Relaxed structures: Sc5NiSb3

In Sc5NiSb3, every Ni atom was replaced by Fe, Co or Pt. Each began in the structure of Sc5NiSb3, and the atoms and the lattice relaxed within its symmetry.

Sc5PtSb3 (P63/mcm), held on the lattice of Sc5NiSb3, relaxed in PBE (Quantum ESPRESSO):
{"group": "P6_3/mcm", "cell": {"a": 8.583, "c": 5.983}, "sites": [["Pt", "2b", 0, 0, 0], ["Sb", "6g", 0, 0.39, 0.25], ["Sc", "4d", "1/3", "2/3", 0], ["Sc", "6g", 0, 0.2639, 0.75]]}
